Relaxed structures: In2Te3

Hydrostatic pressure was applied to In2Te3. The atoms and the lattice relaxed at each pressure.

In2Te3 (R-3m), at 0.5 GPa, relaxed in r2SCAN+D3(BJ) (our DFT code):
{"group": "R-3m", "cell": {"a": 4.257, "c": 29.046}, "sites": [["In", "6c", 0, 0, 0.4002], ["Te", "3a", 0, 0, 0], ["Te", "6c", 0, 0, 0.2152]]}

In2Te3 (R-3m), at 0.5 GPa, relaxed in rVV10 (our DFT code):
{"group": "R-3m", "cell": {"a": 4.372, "c": 28.817}, "sites": [["In", "6c", 0, 0, 0.4013], ["Te", "3a", 0, 0, 0], ["Te", "6c", 0, 0, 0.2121]]}

In2Te3 (R-3m), at 0.5 GPa, relaxed in HSE06+D3(BJ) (our DFT code):
{"group": "R-3m", "cell": {"a": 4.199, "c": 28.114}, "sites": [["In", "6c", 0, 0, 0.4011], ["Te", "3a", 0, 0, 0], ["Te", "6c", 0, 0, 0.2128]]}

In2Te3 (R-3m), at 0.5 GPa, relaxed in LDA (SIESTA):
{"group": "R-3m", "cell": {"a": 4.242, "c": 27.781}, "sites": [["In", "6c", 0, 0, 0.4012], ["Te", "3a", 0, 0, 0], ["Te", "6c", 0, 0, 0.2112]]}

In2Te3 (R-3m), at 1 GPa, relaxed in r2SCAN+D3(BJ) (our DFT code):
{"group": "R-3m", "cell": {"a": 4.246, "c": 28.813}, "sites": [["In", "6c", 0, 0, 0.4004], ["Te", "3a", 0, 0, 0], ["Te", "6c", 0, 0, 0.2145]]}

In2Te3 (R-3m), at 1 GPa, relaxed in rVV10 (our DFT code):
{"group": "R-3m", "cell": {"a": 4.358, "c": 28.657}, "sites": [["In", "6c", 0, 0, 0.4013], ["Te", "3a", 0, 0, 0], ["Te", "6c", 0, 0, 0.2117]]}

In2Te3 (R-3m), at 1 GPa, relaxed in HSE06+D3(BJ) (our DFT code):
{"group": "R-3m", "cell": {"a": 4.189, "c": 27.953}, "sites": [["In", "6c", 0, 0, 0.4012], ["Te", "3a", 0, 0, 0], ["Te", "6c", 0, 0, 0.2123]]}

In2Te3 (R-3m), at 1 GPa, relaxed in LDA (SIESTA):
{"group": "R-3m", "cell": {"a": 4.232, "c": 27.662}, "sites": [["In", "6c", 0, 0, 0.4012], ["Te", "3a", 0, 0, 0], ["Te", "6c", 0, 0, 0.211]]}

In2Te3 (R-3m), at 2 GPa, relaxed in r2SCAN+D3(BJ) (our DFT code):
{"group": "R-3m", "cell": {"a": 4.225, "c": 28.451}, "sites": [["In", "6c", 0, 0, 0.4006], ["Te", "3a", 0, 0, 0], ["Te", "6c", 0, 0, 0.2135]]}

In2Te3 (R-3m), at 2 GPa, relaxed in rVV10 (our DFT code):
{"group": "R-3m", "cell": {"a": 4.332, "c": 28.371}, "sites": [["In", "6c", 0, 0, 0.4014], ["Te", "3a", 0, 0, 0], ["Te", "6c", 0, 0, 0.211]]}

In2Te3 (R-3m), at 2 GPa, relaxed in HSE06+D3(BJ) (our DFT code):
{"group": "R-3m", "cell": {"a": 4.17, "c": 27.706}, "sites": [["In", "6c", 0, 0, 0.4013], ["Te", "3a", 0, 0, 0], ["Te", "6c", 0, 0, 0.2116]]}

In2Te3 (R-3m), at 2 GPa, relaxed in LDA (SIESTA):
{"group": "R-3m", "cell": {"a": 4.211, "c": 27.462}, "sites": [["In", "6c", 0, 0, 0.4012], ["Te", "3a", 0, 0, 0], ["Te", "6c", 0, 0, 0.2105]]}
